Relaxed structures: FeTe2

In FeTe2, every Fe atom was replaced by Co or Ru. Each began in the structure of FeTe2, and the atoms and the lattice relaxed within its symmetry.

FeTe2 (Pnnm), relaxed in PBEsol (Quantum ESPRESSO):
{"group": "Pnnm", "cell": {"a": 5.194, "b": 6.188, "c": 3.851}, "sites": [["Fe", "2a", 0, 0, 0], ["Te", "4g", 0.2275, 0.3606, 0]]}

CoTe2 (Pnnm), spin-polarized, relaxed in PBEsol (Quantum ESPRESSO):
{"group": "Pnnm", "cell": {"a": 5.275, "b": 6.225, "c": 3.878}, "sites": [["Co", "2a", 0, 0, 0], ["Te", "4g", 0.2286, 0.3605, 0]]}

RuTe2 (Pnnm), relaxed in PBEsol (Quantum ESPRESSO):
{"group": "Pnnm", "cell": {"a": 5.285, "b": 6.408, "c": 4.031}, "sites": [["Ru", "2a", 0, 0, 0], ["Te", "4g", 0.2215, 0.366, 0]]}

RuTe2 (Pnnm), held on the lattice of FeTe2, relaxed in PBEsol (Quantum ESPRESSO):
{"group": "Pnnm", "cell": {"a": 5.194, "b": 6.189, "c": 3.851}, "sites": [["Ru", "2a", 0, 0, 0], ["Te", "4g", 0.2172, 0.3665, 0]]}
